Hexagonal YNi2Ga3 from first principles

The starting structure is Materials Project mp-1188481.

VASP relaxed the atoms and the lattice in PBE, with PBE PAW potentials (Ni_pv, Ga_d, Y_sv), a 520 eV cutoff, Gaussian smearing of 0.1 eV and 3×3×7 k-points along the computed cell's own vectors. The spins are collinear and spin–orbit coupling is left out, so no moment has an orbital part. An atom's moment is the part within a sphere round it, so the atoms' moments needn't add up to the cell's.

Computing times, on virtual CPUs of a shared server
Method | k-points | Work | Runs | Total CPU time
PBE (VASP) | 3×3×7 | 1 cell of 18 atoms, relaxed | 5 | 2.9 h
A total includes any relaxation, mostly from another method's geometry, and further runs for band edges, spin states, other properties or references, whose cells and meshes can differ.

A machine-learned potential finds that the relaxed structure, once disturbed, distorts and gains about 78 meV per atom or more. The PBE formation energy is against the pure elements, each relaxed by the same method, and has no fitted corrections. In a test on known compounds, such values lay typically 0.05 eV per atom from measured enthalpies, and over 0.18 in one case of ten. It doesn't show whether the crystal is stable against other compounds.

The crystal is hexagonal, P6/mmm (No. 191), with a = 9.355 Å, c = 3.832 Å. These and the sites are of the conventional cell, and the computed one has 18 atoms.

Element | Site | Position | Spin moment in PBE (μB)
Ni | 6j | 0, 0.2879, 0 | 0.00
Ga | 6m | 0.1838, 0.3676, 1/2 | 0.00
Ga | 3g | 0, 1/2, 1/2 | 0.00
Y | 1b | 0, 0, 1/2 | 0.00
Y | 2c | 1/3, 2/3, 0 | 0.00

Net spin moment of the 18-atom cell: PBE gives 0.00 μB
Formation energy: PBE gives −0.475 eV/atom
Volume: PBE gives 16.13 Å³ per atom

In PBE the state given has no atom with a moment of 0.1 μB or more, and no gap or one of under 0.1 eV. Its spins started with sizes of 1.5 μB on Ni. The crystal was first relaxed from a start with parallel spins, and two other patterns of signs were then tried at that geometry. Both ended with much the same moments as the first. An order that wasn't tried may lie lower. The relaxation kept the symmetry of the atoms and their starting spins. Any distortions of under 0.02 Å were then averaged out.

The measured lattice constant a is 8.778 Å (Drasner et al., 2008), while PBE gives 9.355 Å. The measured lattice constant c is 4.143 Å (Drasner et al., 2008), while PBE gives 3.832 Å.